Relaxed structures from a DFT study of B on O's site in ZrO2 (P21/c)

They can include metastable forms and reference structures, such as a clean host or a free molecule. Learned potentials proposed many of the starting structures, and made any amorphous part.

A periodic cell (BO47Zr24, charge -3), relaxed in r2SCAN:
72
Lattice="6.0144 -5.2253 -5.2696 6.0144 5.2253 -5.2696 3.4302 0 10.5104" pbc="T T T"
O 8.518 0.836 -7.065
Zr 10.287 -0.223 -6.804
Zr 7.361 -2.836 -6.405
Zr 7.376 2.389 -6.346
O 9.118 -1.775 -6.12
O 10.877 1.242 -5.359
O 6.299 -1.252 -5.309
O 11.441 -1.266 -5.168
O 6.245 3.974 -5.141
O 8.15 -3.503 -4.494
O 8.07 1.814 -4.447
Zr 9.851 -2.392 -4.197
Zr 9.798 2.831 -4.155
Zr 4.753 -2.367 -4.136
Zr 6.869 0.136 -3.742
Zr 12.062 0.233 -3.739
O 8.746 -0.823 -3.517
O 5.282 -4.032 -2.768
O 5.316 1.418 -2.743
O 10.526 1.363 -2.739
B 5.89 -1.372 -2.563
O 11.013 -1.348 -2.535
O 5.857 3.875 -2.519
O 2.497 0.905 -1.871
O 7.687 -4.348 -1.841
O 12.816 0.856 -1.792
O 7.763 0.96 -1.849
Zr 4.325 -0.284 -1.597
Zr 9.393 -0.225 -1.56
Zr 14.562 -0.214 -1.539
Zr 6.439 -2.835 -1.116
Zr 6.493 2.37 -1.131
O 8.276 -1.759 -0.821
O 3.029 -1.733 -0.792
O 8.202 3.511 -0.801
O 4.957 1.266 -0.111
O 10.042 1.263 -0.131
O 10.588 -1.26 0.082
O 5.359 -1.289 0.208
O 7.255 1.727 0.809
O 12.357 1.736 0.813
O 7.239 -3.479 0.887
Zr 8.97 -2.389 1.073
Zr 8.966 2.832 1.099
Zr 6.035 0.211 1.513
Zr 11.222 0.223 1.497
Zr 0.909 0.253 1.538
O 2.633 -0.862 1.839
O 7.791 -0.856 1.779
O 12.935 -0.902 1.785
O 7.776 4.348 1.812
O 9.584 -3.884 2.497
O 9.639 1.338 2.488
O 4.476 1.354 2.509
O 10.124 -1.363 2.665
O 10.086 3.875 2.748
O 4.954 -1.325 2.788
O 6.809 0.882 3.426
Zr 3.374 -0.216 3.742
Zr 8.556 -0.222 3.696
Zr 5.634 2.393 4.146
Zr 5.635 -2.824 4.183
O 7.341 -1.708 4.406
O 7.364 3.483 4.417
O 9.239 -3.956 5.123
O 4.052 1.275 5.135
O 9.164 1.275 5.111
O 4.5 -1.274 5.381
O 6.386 1.737 6.044
Zr 8.133 2.829 6.354
Zr 5.204 0.221 6.796
O 6.786 -0.945 7.044

A periodic cell (BO47Zr24, charge -1), relaxed in r2SCAN:
72
Lattice="6.0144 -5.2253 -5.2696 6.0144 5.2253 -5.2696 3.4302 0 10.5104" pbc="T T T"
O 8.531 0.866 -7.091
Zr 10.294 -0.198 -6.823
Zr 7.385 -2.803 -6.439
Zr 7.357 2.369 -6.332
O 9.123 -1.756 -6.124
O 10.873 1.318 -5.435
O 6.294 -1.298 -5.273
O 11.415 -1.215 -5.162
O 6.229 3.937 -5.15
O 8.168 -3.529 -4.536
O 8.081 1.736 -4.438
Zr 9.83 -2.352 -4.169
Zr 9.808 2.812 -4.154
Zr 12.089 0.256 -3.777
Zr 6.798 0.183 -3.735
O 8.588 -0.889 -3.469
O 4.023 -0.79 -3.408
O 5.349 -4.061 -2.855
O 10.505 1.338 -2.773
B 5.272 -1.324 -2.677
O 5.324 1.45 -2.695
O 10.963 -1.326 -2.544
O 5.859 3.887 -2.516
O 7.683 -4.28 -1.876
O 2.47 0.866 -1.891
O 7.678 0.916 -1.849
O 12.845 0.886 -1.833
Zr 9.365 -0.218 -1.566
Zr 4.194 -0.128 -1.3
Zr 6.345 -2.7 -1.238
Zr 6.512 2.414 -1.114
O 8.162 -1.692 -0.84
O 8.237 3.517 -0.803
O 2.949 -1.665 -0.718
O 10.032 1.269 -0.147
O 4.973 1.353 -0.032
O 10.524 -1.267 0.067
O 5.373 -1.237 0.206
O 7.204 -3.469 0.779
O 7.285 1.737 0.816
O 12.312 1.76 0.811
Zr 8.921 -2.396 1.038
Zr 9.002 2.827 1.093
Zr 0.96 0.202 1.509
Zr 11.181 0.203 1.506
Zr 6.071 0.246 1.56
O 7.785 -0.868 1.807
O 12.913 -0.89 1.78
O 7.794 4.35 1.789
O 2.641 -0.891 1.861
O 9.644 -3.9 2.413
O 9.622 1.33 2.507
O 4.479 1.371 2.526
O 10.11 -1.356 2.67
O 10.153 3.867 2.72
O 4.94 -1.331 2.776
O 6.81 0.883 3.457
Zr 3.356 -0.174 3.738
Zr 8.542 -0.237 3.721
Zr 8.553 4.967 3.676
Zr 5.592 -2.825 4.127
Zr 5.62 2.415 4.14
O 7.316 -1.737 4.386
O 7.35 3.493 4.413
O 9.29 -4.006 5.031
O 4.066 1.276 5.139
O 9.172 1.255 5.145
O 4.575 -1.26 5.395
O 6.39 1.731 6.052
Zr 8.159 -2.62 6.184
Zr 8.127 2.845 6.374
Zr 5.229 0.245 6.764

A periodic cell (BO47Zr24, charge +1), relaxed in r2SCAN:
72
Lattice="6.0144 -5.2253 -5.2696 6.0144 5.2253 -5.2696 3.4302 0 10.5104" pbc="T T T"
O 8.527 0.886 -7.155
Zr 10.21 -0.269 -6.812
Zr 7.366 -2.888 -6.377
Zr 7.369 2.413 -6.423
O 9.009 -1.687 -6.047
O 10.919 1.205 -5.408
O 11.389 -1.307 -5.175
O 6.242 3.941 -5.166
O 6.201 -1.304 -5.106
O 8.061 -3.509 -4.472
O 8.089 1.706 -4.502
Zr 9.812 -2.427 -4.153
Zr 9.759 2.836 -4.161
Zr 6.911 0.21 -3.88
Zr 12.099 0.189 -3.804
O 8.618 -0.922 -3.42
O 5.345 -3.772 -2.755
O 5.384 1.327 -2.806
O 10.495 1.299 -2.8
O 11.029 -1.376 -2.559
O 5.77 3.887 -2.527
O 7.696 -4.276 -1.851
O 7.726 0.811 -1.895
O 2.572 0.914 -1.869
O 12.83 0.887 -1.906
Zr 9.57 -0.225 -1.616
Zr 14.539 -0.249 -1.571
Zr 4.394 -0.202 -1.483
B 6.931 -0.256 -1.291
Zr 6.402 -2.911 -1.096
Zr 6.399 2.332 -1.058
O 8.197 3.443 -0.864
O 3.059 -1.732 -0.818
O 7.86 -1.292 -0.811
O 10.067 1.241 -0.185
O 4.715 1.336 -0.07
O 10.434 -1.331 0.043
O 5.304 -1.409 0.155
O 7.283 -3.505 0.718
O 12.363 1.682 0.73
O 7.211 1.754 0.799
Zr 8.966 2.82 1.047
Zr 8.991 -2.44 1.146
Zr 6.045 0.177 1.423
Zr 0.877 0.217 1.521
Zr 11.174 0.19 1.484
O 2.572 -0.885 1.828
O 7.765 -0.938 1.802
O 12.885 -0.929 1.782
O 7.8 4.344 1.766
O 9.622 1.323 2.436
O 9.651 -3.901 2.485
O 4.47 1.311 2.518
O 4.915 -1.364 2.728
O 10.104 -1.367 2.731
O 10.116 3.876 2.706
O 6.819 0.856 3.358
Zr 3.371 -0.24 3.733
Zr 8.521 -0.226 3.684
Zr 5.604 -2.831 4.094
Zr 5.641 2.312 4.12
O 7.317 -1.738 4.396
O 7.322 3.493 4.42
O 9.18 -3.993 5.097
O 4.036 1.257 5.143
O 9.203 1.268 5.056
O 4.544 -1.289 5.358
O 6.418 1.666 5.999
Zr 8.032 -2.456 6.261
Zr 8.114 2.827 6.323
Zr 5.258 0.188 6.795
O 7.042 -0.912 7.109

A periodic cell (BO47Zr24, charge +3), relaxed in r2SCAN:
72
Lattice="6.0144 -5.2253 -5.2696 6.0144 5.2253 -5.2696 3.4302 0 10.5104" pbc="T T T"
O 8.497 0.886 -7.088
Zr 10.176 -0.249 -6.827
Zr 7.306 -2.839 -6.373
Zr 7.338 2.42 -6.402
O 9.031 -1.739 -6.081
O 10.881 1.264 -5.373
O 11.387 -1.271 -5.199
O 6.264 3.94 -5.192
O 6.201 -1.296 -5.096
O 8.048 -3.464 -4.442
O 8.023 1.791 -4.336
Zr 9.786 -2.408 -4.176
Zr 9.729 2.767 -4.156
Zr 6.875 0.169 -3.8
Zr 12.086 0.184 -3.757
O 8.651 -0.806 -3.456
O 5.323 -3.828 -2.774
O 5.378 1.343 -2.753
O 10.457 1.303 -2.755
O 5.777 3.904 -2.552
O 10.99 -1.367 -2.55
O 12.8 0.848 -1.865
O 7.668 -4.446 -1.839
O 2.48 0.869 -1.831
Zr 9.541 -0.207 -1.575
Zr 14.544 -0.239 -1.586
Zr 4.192 -0.139 -1.574
O 7.446 0.552 -1.566
Zr 6.438 -3.076 -1.15
B 6.914 -0.731 -1.218
Zr 6.41 2.479 -1.085
O 8.251 3.364 -0.951
O 8.043 -1.636 -0.912
O 3.211 -1.783 -0.801
O 5.836 -0.985 -0.237
O 10.046 1.246 -0.155
O 4.838 1.314 -0.1
O 10.454 -1.306 0.057
O 7.222 -3.501 0.762
O 12.33 1.722 0.758
O 7.192 1.823 0.825
Zr 8.98 2.813 1.047
Zr 8.941 -2.421 1.124
Zr 0.89 0.187 1.479
Zr 11.158 0.196 1.501
Zr 6.072 0.299 1.548
O 2.645 -0.841 1.744
O 7.817 4.363 1.741
O 12.89 -0.89 1.782
O 7.796 -0.848 1.766
O 9.62 -3.887 2.48
O 4.458 1.345 2.531
O 9.616 1.352 2.48
O 4.97 -1.377 2.599
O 10.093 -1.351 2.736
O 10.149 3.874 2.692
O 6.801 0.863 3.446
Zr 3.419 -0.249 3.677
Zr 8.527 -0.215 3.706
Zr 5.613 -2.833 4.094
Zr 5.617 2.371 4.161
O 7.347 -1.778 4.363
O 7.342 3.483 4.423
O 9.174 -3.989 5.101
O 4.016 1.258 5.133
O 9.227 1.267 5.095
O 4.547 -1.276 5.3
O 6.377 1.718 6.061
Zr 8.023 -2.474 6.26
Zr 8.099 2.83 6.321
Zr 5.18 0.21 6.739
O 7.024 -0.865 7.057

A periodic cell (BO47Zr24, charge -2, atomic moments summing to 0.7 μB), relaxed in r2SCAN:
72
Lattice="6.0144 -5.2253 -5.2696 6.0144 5.2253 -5.2696 3.4302 0 10.5104" pbc="T T T"
O 8.52 0.85 -7.064
Zr 10.272 -0.233 -6.798
Zr 7.344 -2.838 -6.388
Zr 7.375 2.41 -6.368
O 9.097 -1.771 -6.113
O 10.881 1.232 -5.352
O 6.282 -1.255 -5.242
O 11.432 -1.275 -5.168
O 6.247 3.975 -5.149
O 8.137 -3.499 -4.481
O 8.093 1.834 -4.451
Zr 9.843 -2.392 -4.192
Zr 9.832 2.85 -4.169
Zr 4.727 -2.378 -4.112
Zr 6.908 0.214 -3.806
Zr 12.05 0.214 -3.725
O 8.74 -0.808 -3.529
O 5.324 1.413 -2.764
O 5.294 -4.01 -2.748
O 10.511 1.367 -2.741
B 5.955 -1.366 -2.537
O 10.994 -1.349 -2.526
O 5.847 3.881 -2.522
O 2.491 0.901 -1.862
O 7.706 0.907 -1.852
O 7.686 -4.382 -1.829
O 12.814 0.854 -1.796
Zr 4.28 -0.245 -1.593
Zr 9.383 -0.23 -1.555
Zr 14.559 -0.215 -1.542
Zr 6.459 -2.924 -1.084
Zr 6.486 2.377 -1.135
O 8.255 -1.767 -0.822
O 3.04 -1.713 -0.8
O 8.214 3.491 -0.821
O 4.942 1.271 -0.123
O 10.051 1.26 -0.134
O 5.396 -1.277 0.148
O 10.572 -1.266 0.094
O 7.256 1.723 0.795
O 12.375 1.735 0.816
O 7.238 -3.495 0.891
Zr 8.967 -2.389 1.081
Zr 8.966 2.831 1.091
Zr 0.907 0.242 1.532
Zr 6.044 0.219 1.503
Zr 11.21 0.221 1.499
O 2.649 -0.858 1.826
O 7.789 -0.863 1.792
O 12.929 -0.896 1.793
O 7.772 4.339 1.813
O 9.591 -3.882 2.499
O 9.639 1.344 2.485
O 4.481 1.35 2.506
O 10.116 -1.354 2.696
O 10.094 3.883 2.736
O 4.974 -1.332 2.762
O 6.812 0.886 3.422
Zr 3.397 -0.229 3.734
Zr 8.543 -0.221 3.706
Zr 5.627 2.392 4.148
Zr 5.636 -2.83 4.175
O 7.348 -1.716 4.429
O 7.357 3.487 4.421
O 9.221 -3.955 5.133
O 4.051 1.267 5.138
O 9.19 1.286 5.1
O 4.514 -1.277 5.372
O 6.39 1.733 6.044
Zr 8.122 2.843 6.349
Zr 5.197 0.226 6.787
O 6.823 -0.923 7.049

A periodic cell (BO47Zr24, atomic moments summing to 0.7 μB), relaxed in r2SCAN:
72
Lattice="6.0144 -5.2253 -5.2696 6.0144 5.2253 -5.2696 3.4302 0 10.5104" pbc="T T T"
O 8.534 0.881 -7.151
Zr 10.232 -0.276 -6.823
Zr 7.364 -2.892 -6.383
Zr 7.362 2.4 -6.409
O 9.015 -1.694 -6.052
O 10.903 1.216 -5.43
O 11.395 -1.3 -5.18
O 6.232 3.928 -5.166
O 6.21 -1.322 -5.091
O 8.066 -3.51 -4.475
O 8.089 1.696 -4.497
Zr 9.82 -2.434 -4.166
Zr 9.762 2.831 -4.171
Zr 6.917 0.187 -3.846
Zr 12.106 0.214 -3.825
O 8.632 -0.937 -3.408
O 5.35 -3.89 -2.789
O 5.376 1.318 -2.805
O 10.507 1.306 -2.807
O 11.044 -1.375 -2.568
O 5.777 3.852 -2.533
O 7.681 -4.277 -1.86
O 7.773 0.85 -1.888
O 2.558 0.9 -1.868
O 12.827 0.89 -1.9
Zr 9.592 -0.225 -1.619
Zr 14.536 -0.244 -1.571
Zr 4.421 -0.269 -1.544
B 6.965 -0.224 -1.292
Zr 6.349 -2.852 -1.162
Zr 6.408 2.304 -1.053
O 3.016 -1.722 -0.798
O 7.888 -1.276 -0.803
O 8.196 3.454 -0.845
O 10.075 1.25 -0.182
O 4.729 1.313 -0.069
O 10.448 -1.324 0.044
O 5.312 -1.411 0.166
O 7.256 -3.478 0.708
O 12.361 1.695 0.753
O 7.207 1.776 0.832
Zr 8.962 -2.427 1.125
Zr 8.967 2.826 1.054
Zr 6.039 0.183 1.421
Zr 0.889 0.203 1.51
Zr 11.178 0.194 1.492
O 2.579 -0.899 1.838
O 7.762 -0.926 1.809
O 12.884 -0.935 1.778
O 7.806 4.367 1.76
O 9.621 1.323 2.443
O 9.629 -3.886 2.478
O 4.463 1.318 2.518
O 4.916 -1.357 2.734
O 10.098 -1.363 2.732
O 10.11 3.876 2.708
O 6.81 0.85 3.373
Zr 3.35 -0.231 3.732
Zr 8.513 -0.237 3.701
Zr 5.62 -2.815 4.105
Zr 5.638 2.316 4.117
O 7.325 -1.739 4.416
O 7.323 3.492 4.414
O 9.186 -3.999 5.093
O 4.022 1.27 5.134
O 9.188 1.254 5.069
O 4.541 -1.278 5.36
O 6.4 1.684 6
Zr 8.05 -2.459 6.335
Zr 8.116 2.814 6.326
Zr 5.242 0.199 6.794
O 7.011 -0.874 7.057

A periodic cell (BO47Zr24, charge +2, atomic moments summing to 0.6 μB), relaxed in r2SCAN:
72
Lattice="6.0144 -5.2253 -5.2696 6.0144 5.2253 -5.2696 3.4302 0 10.5104" pbc="T T T"
O 8.473 0.848 -7.044
Zr 10.225 -0.204 -6.771
Zr 7.321 2.409 -6.387
O 9.093 -1.792 -6.066
O 10.888 1.276 -5.361
O 11.44 -1.244 -5.165
O 6.22 3.925 -5.15
O 6.497 -1.418 -4.847
O 8.095 1.792 -4.427
O 7.993 -3.264 -4.274
Zr 9.977 -2.403 -4.198
Zr 9.871 2.843 -4.184
Zr 4.672 -2.447 -4.084
B 7.325 -2.077 -3.701
Zr 12.082 0.267 -3.747
Zr 6.881 0.412 -3.724
O 8.422 -1.085 -3.433
O 5.219 -3.945 -2.694
O 5.316 1.348 -2.722
O 10.467 1.346 -2.748
O 10.899 -1.311 -2.557
O 5.804 3.88 -2.533
O 7.618 -4.432 -1.797
O 2.468 0.857 -1.767
O 7.667 0.883 -1.842
O 12.834 0.906 -1.834
Zr 14.552 -0.217 -1.551
Zr 4.186 -0.215 -1.495
Zr 9.404 -0.199 -1.486
Zr 6.475 -2.836 -1.169
Zr 6.499 2.425 -1.104
O 8.246 3.464 -0.867
O 3.05 -1.762 -0.832
O 8.213 -1.726 -0.842
O 4.886 1.296 -0.101
O 10.071 1.272 -0.127
O 5.408 -1.246 0.019
O 10.53 -1.262 0.11
O 7.222 -3.457 0.799
O 12.375 1.743 0.815
O 7.222 1.762 0.794
Zr 8.943 -2.402 1.076
Zr 8.963 2.852 1.079
Zr 6.041 0.219 1.486
Zr 11.185 0.231 1.527
Zr 0.837 0.163 1.578
O 2.656 -0.791 1.732
O 12.894 -0.885 1.818
O 7.774 -0.842 1.77
O 7.778 4.359 1.802
O 9.63 -3.884 2.475
O 4.474 1.359 2.5
O 9.606 1.372 2.491
O 4.983 -1.342 2.704
O 10.118 3.892 2.723
O 10.067 -1.33 2.783
O 6.771 0.9 3.404
Zr 3.381 -0.204 3.705
Zr 8.452 -0.16 3.658
Zr 10.757 -2.827 4.067
Zr 5.648 -2.815 4.162
Zr 5.583 2.416 4.152
O 7.318 3.502 4.434
O 7.465 -1.734 4.474
O 9.261 -3.977 5.142
O 9.189 1.211 5.132
O 4.029 1.271 5.123
O 4.551 -1.261 5.357
O 6.35 1.733 6.057
Zr 8.041 2.858 6.346
Zr 5.193 0.202 6.766
O 6.998 -0.849 7.084

A periodic cell (BO47Zr24, charge +5), relaxed in r2SCAN:
72
Lattice="6.0144 -5.2253 -5.2696 6.0144 5.2253 -5.2696 3.4302 0 10.5104" pbc="T T T"
O 8.525 0.876 -7.079
Zr 10.105 -0.347 -6.706
O 9.02 -1.829 -6.01
O 10.942 1.228 -5.462
O 6.231 3.89 -5.163
O 11.369 -1.312 -5.119
O 6.475 -1.373 -4.913
O 8.14 1.773 -4.482
O 7.904 -3.296 -4.269
Zr 9.905 2.812 -4.241
Zr 9.92 -2.468 -4.13
B 7.218 -2.104 -3.779
Zr 6.918 0.468 -3.767
Zr 12.055 0.162 -3.701
O 8.272 -1.17 -3.347
O 6.093 -2.396 -2.858
O 10.438 1.309 -2.795
O 5.332 1.357 -2.711
O 10.828 -1.337 -2.535
O 5.766 3.982 -2.518
O 7.655 0.884 -1.859
O 7.535 -4.476 -1.819
O 12.766 0.839 -1.782
O 2.421 0.822 -1.672
Zr 14.507 -0.252 -1.528
Zr 4.118 -0.152 -1.475
Zr 9.361 -0.203 -1.463
Zr 11.554 2.368 -1.193
Zr 6.485 2.425 -1.076
Zr 6.626 -2.899 -0.868
O 3.073 -1.771 -0.862
O 8.221 3.471 -0.862
O 8.243 -1.746 -0.73
O 4.845 1.279 -0.068
O 10.031 1.259 -0.148
O 5.427 -1.264 -0.016
O 10.542 -1.274 0.14
O 7.211 1.737 0.778
O 12.303 1.754 0.789
O 7.276 -3.532 0.957
Zr 8.949 2.834 1.07
Zr 9.006 -2.389 1.177
Zr 0.951 0.033 1.531
Zr 6.039 0.204 1.497
Zr 11.171 0.203 1.52
O 2.698 -0.81 1.68
O 12.917 -0.851 1.839
O 7.782 -0.831 1.772
O 7.74 4.295 1.852
O 9.626 -3.909 2.538
O 4.436 1.324 2.541
O 9.614 1.354 2.482
O 4.944 -1.365 2.677
O 10.11 3.886 2.703
O 10.078 -1.335 2.799
O 6.753 0.904 3.408
Zr 8.46 -0.092 3.634
Zr 3.379 -0.21 3.735
Zr 10.666 -2.856 4.102
Zr 10.759 2.423 4.086
Zr 5.559 2.402 4.19
O 7.408 -1.727 4.375
O 7.294 3.477 4.471
O 9.191 1.245 5.124
O 9.155 -3.999 5.239
O 4.002 1.248 5.173
O 4.548 -1.271 5.338
O 6.317 1.735 6.115
Zr 7.913 -2.396 6.176
Zr 8.022 2.838 6.348
Zr 5.159 0.177 6.775
O 7.074 -0.794 7.101

A periodic cell (BO47Zr24, charge +4, atomic moments summing to 0.5 μB), relaxed in r2SCAN:
72
Lattice="6.0144 -5.2253 -5.2696 6.0144 5.2253 -5.2696 3.4302 0 10.5104" pbc="T T T"
O 8.494 0.837 -7.054
Zr 10.167 -0.293 -6.755
Zr 7.321 2.403 -6.41
O 9.082 -1.865 -6.075
O 10.91 1.229 -5.409
O 6.21 3.897 -5.17
O 11.39 -1.299 -5.134
O 6.501 -1.351 -4.983
O 8.091 1.801 -4.448
O 7.876 -3.235 -4.211
Zr 9.939 -2.459 -4.159
Zr 9.862 2.83 -4.203
B 7.278 -1.979 -3.799
Zr 12.047 0.18 -3.7
Zr 6.869 0.469 -3.749
O 8.384 -1.063 -3.462
O 6.189 -1.924 -2.796
O 10.438 1.316 -2.769
O 5.295 1.332 -2.702
O 10.849 -1.346 -2.542
O 5.788 3.896 -2.532
O 7.541 -4.454 -1.81
O 12.776 0.839 -1.784
O 7.639 0.868 -1.846
O 2.433 0.782 -1.669
Zr 14.511 -0.259 -1.54
Zr 4.141 -0.194 -1.484
Zr 9.358 -0.218 -1.476
Zr 11.579 2.37 -1.156
Zr 6.477 2.407 -1.077
Zr 6.553 -2.923 -0.937
O 3.069 -1.797 -0.856
O 8.216 3.459 -0.855
O 8.225 -1.768 -0.776
O 10.031 1.246 -0.137
O 4.855 1.262 -0.073
O 5.4 -1.27 0.015
O 10.533 -1.285 0.126
O 7.207 1.725 0.793
O 12.307 1.751 0.816
O 7.244 -3.518 0.916
Zr 8.984 -2.411 1.139
Zr 8.943 2.82 1.079
Zr 0.855 0.071 1.541
Zr 6.04 0.188 1.509
Zr 11.165 0.195 1.524
O 2.666 -0.789 1.711
O 7.774 -0.864 1.791
O 12.909 -0.862 1.813
O 7.742 4.303 1.84
O 9.635 -3.919 2.52
O 4.444 1.326 2.528
O 9.598 1.334 2.496
O 4.945 -1.368 2.701
O 10.107 3.866 2.707
O 10.076 -1.357 2.773
O 6.755 0.865 3.431
Zr 3.359 -0.222 3.724
Zr 8.463 -0.15 3.663
Zr 10.714 -2.854 4.077
Zr 5.559 2.385 4.178
O 7.431 -1.777 4.434
O 7.291 3.463 4.456
O 9.163 1.24 5.134
O 9.19 -3.992 5.205
O 4 1.236 5.158
O 4.54 -1.284 5.349
O 6.311 1.717 6.112
Zr 7.978 -2.462 6.267
Zr 8.01 2.832 6.345
Zr 5.166 0.158 6.776
O 7.057 -0.839 7.103

A periodic cell (BO47Zr24, charge -3), relaxed in r2SCAN:
72
Lattice="6.0144 -5.2253 -5.2696 6.0144 5.2253 -5.2696 3.4302 0 10.5104" pbc="T T T"
O 8.568 0.89 -7.076
Zr 10.414 -0.167 -6.82
Zr 7.371 -2.824 -6.353
Zr 7.402 2.408 -6.35
O 9.082 -1.724 -6.101
O 10.761 1.357 -5.338
O 11.366 -1.304 -5.164
O 6.261 -1.244 -5.178
O 6.234 3.956 -5.179
O 8.054 -3.443 -4.405
O 8.052 1.826 -4.378
Zr 9.822 -2.391 -4.182
Zr 9.868 2.861 -4.13
Zr 12.187 0.244 -3.913
Zr 6.912 0.221 -3.723
O 8.657 -0.835 -3.481
O 5.22 -3.82 -2.834
O 5.334 1.306 -2.784
O 10.484 1.321 -2.749
O 5.714 3.739 -2.662
O 10.984 -1.356 -2.562
O 5.828 -1.345 -2.556
O 12.824 0.832 -1.855
O 7.616 0.789 -1.77
O 2.528 0.883 -1.807
Zr 9.413 -0.229 -1.56
Zr 14.559 -0.211 -1.553
Zr 4.301 -0.182 -1.539
B 7.138 -4.961 -1.281
Zr 6.457 -2.882 -1.078
Zr 6.627 2.547 -1.115
O 8.594 3.066 -0.966
O 8.278 -1.833 -0.883
O 3.076 -1.704 -0.814
O 10.126 1.184 -0.096
O 4.936 1.316 -0.133
O 10.573 -1.289 0.088
O 5.376 -1.191 0.097
O 12.386 1.769 0.768
O 7.219 1.869 0.855
O 7.084 -3.19 1.02
Zr 8.961 -2.379 1.079
Zr 9.054 2.782 1.087
Zr 11.262 0.208 1.516
Zr 6.039 0.254 1.503
Zr 0.88 0.179 1.617
O 12.947 -0.864 1.74
O 7.874 -0.713 1.708
O 7.892 4.393 1.715
O 2.682 -0.763 1.781
O 9.63 -3.874 2.496
O 4.463 1.344 2.514
O 9.671 1.353 2.511
O 5.048 -1.372 2.685
O 10.12 -1.352 2.715
O 10.152 3.881 2.744
O 6.802 0.868 3.439
Zr 8.545 -0.205 3.684
Zr 3.221 -0.219 3.78
Zr 5.608 -2.846 4.092
Zr 5.577 2.383 4.125
O 7.377 -1.754 4.343
O 7.349 3.457 4.364
O 9.179 -3.941 5.094
O 9.21 1.261 5.105
O 4.03 1.284 5.171
O 4.593 -1.265 5.402
O 6.359 1.73 6.045
Zr 8.109 -2.369 6.308
Zr 8.097 2.793 6.292
Zr 5.182 0.216 6.776
O 6.931 -0.851 7.042

A periodic cell (BO47Zr24, charge -1), relaxed in r2SCAN:
72
Lattice="6.0144 -5.2253 -5.2696 6.0144 5.2253 -5.2696 3.4302 0 10.5104" pbc="T T T"
O 8.556 0.869 -7.078
Zr 10.384 -0.2 -6.807
Zr 7.372 -2.835 -6.377
Zr 7.377 2.376 -6.356
B 13.3 0.032 -6.339
O 9.08 -1.75 -6.096
O 10.793 1.302 -5.34
O 6.266 -1.262 -5.181
O 11.345 -1.346 -5.153
O 6.259 3.951 -5.17
O 8.05 -3.463 -4.381
O 8.062 1.781 -4.41
Zr 9.796 -2.372 -4.166
Zr 9.863 2.834 -4.158
Zr 12.131 0.229 -3.845
Zr 6.903 0.199 -3.74
O 8.644 -0.845 -3.452
O 5.299 -3.89 -2.819
O 5.31 1.277 -2.759
O 10.477 1.335 -2.742
O 5.836 -1.378 -2.564
O 5.77 3.743 -2.609
O 10.978 -1.337 -2.547
O 12.811 0.806 -1.808
O 2.522 0.852 -1.816
O 7.67 0.899 -1.797
Zr 14.575 -0.209 -1.557
Zr 4.284 -0.298 -1.546
Zr 9.407 -0.225 -1.537
Zr 6.387 2.341 -1.135
Zr 6.57 -3.098 -1.044
O 8.297 -1.871 -0.881
O 7.88 3.879 -0.906
O 3.053 -1.74 -0.804
O 4.888 1.234 -0.125
O 10.021 1.312 -0.146
O 5.405 -1.265 0.082
O 10.578 -1.224 0.089
O 7.25 1.795 0.754
O 12.372 1.761 0.77
O 7.086 -3.211 1.086
Zr 8.962 -2.386 1.087
Zr 8.992 2.824 1.112
Zr 0.9 0.16 1.539
Zr 6.083 0.207 1.47
Zr 11.249 0.228 1.517
O 7.883 -0.731 1.714
O 12.948 -0.87 1.766
O 2.696 -0.788 1.813
O 7.827 4.36 1.786
O 9.636 -3.892 2.475
O 4.489 1.362 2.501
O 9.645 1.372 2.502
O 5.035 -1.358 2.702
O 10.116 -1.359 2.721
O 10.14 3.871 2.715
O 6.799 0.878 3.412
Zr 8.544 -0.212 3.696
Zr 3.509 -0.099 3.707
Zr 5.645 -2.869 4.098
Zr 5.649 2.441 4.135
O 7.367 -1.741 4.374
O 7.389 3.463 4.404
O 9.193 -3.949 5.094
O 4.117 1.321 5.149
O 9.199 1.251 5.121
O 4.439 -1.262 5.317
O 6.391 1.731 6.061
Zr 8.142 -2.402 6.327
Zr 8.106 2.806 6.323
Zr 5.207 0.216 6.784
O 6.903 -0.911 7.044

A periodic cell (BO47Zr24, charge +1), relaxed in r2SCAN:
72
Lattice="6.0144 -5.2253 -5.2696 6.0144 5.2253 -5.2696 3.4302 0 10.5104" pbc="T T T"
O 8.58 0.907 -7.1
Zr 10.345 -0.16 -6.735
Zr 7.378 -2.795 -6.412
Zr 7.367 2.384 -6.366
O 9.089 -1.712 -6.085
O 10.768 1.352 -5.336
O 6.267 -1.251 -5.168
O 11.338 -1.356 -5.106
O 6.215 3.939 -5.149
O 8.085 -3.45 -4.449
O 8.063 1.786 -4.436
Zr 9.843 2.835 -4.153
Zr 9.781 -2.353 -4.144
Zr 12.086 0.209 -3.84
Zr 6.904 0.244 -3.738
O 8.63 -0.819 -3.457
O 5.471 -3.867 -2.777
O 10.499 1.341 -2.746
O 5.349 1.469 -2.748
O 5.809 -1.318 -2.536
O 10.957 -1.329 -2.533
O 6.158 4.128 -2.285
O 2.528 0.894 -1.855
O 12.839 0.873 -1.885
O 7.685 0.924 -1.807
Zr 14.55 -0.196 -1.583
Zr 4.24 -0.256 -1.539
Zr 9.409 -0.209 -1.536
B 7.022 4.971 -1.342
Zr 6.485 -2.943 -1.072
Zr 6.424 2.326 -1.063
O 8.282 -1.855 -0.918
O 3.034 -1.696 -0.801
O 7.95 3.914 -0.793
O 4.912 1.223 -0.117
O 10.063 1.292 -0.126
O 5.417 -1.296 0.086
O 10.583 -1.249 0.094
O 7.29 1.747 0.749
O 7.23 -3.422 0.839
O 12.445 1.707 0.76
Zr 8.994 -2.391 1.057
Zr 9.009 2.833 1.132
Zr 0.94 0.215 1.386
Zr 6.088 0.2 1.479
Zr 11.274 0.221 1.521
O 7.828 -0.839 1.746
O 13.09 -0.871 1.836
O 2.692 -0.789 1.786
O 7.787 4.328 1.803
O 9.645 -3.878 2.451
O 4.476 1.35 2.491
O 9.674 1.361 2.487
O 5.01 -1.347 2.718
O 10.138 -1.329 2.709
O 10.125 3.888 2.72
O 6.813 0.893 3.382
Zr 3.525 -0.17 3.658
Zr 8.54 -0.22 3.694
Zr 5.655 -2.871 4.129
Zr 5.609 2.418 4.097
O 7.357 -1.719 4.415
O 7.337 3.491 4.389
O 9.214 -3.93 5.065
O 4.048 1.27 5.101
O 9.191 1.258 5.106
O 4.462 -1.293 5.319
O 6.36 1.721 6.006
Zr 8.155 -2.377 6.33
Zr 8.041 2.791 6.251
Zr 5.189 0.203 6.766
O 6.908 -0.894 7.047
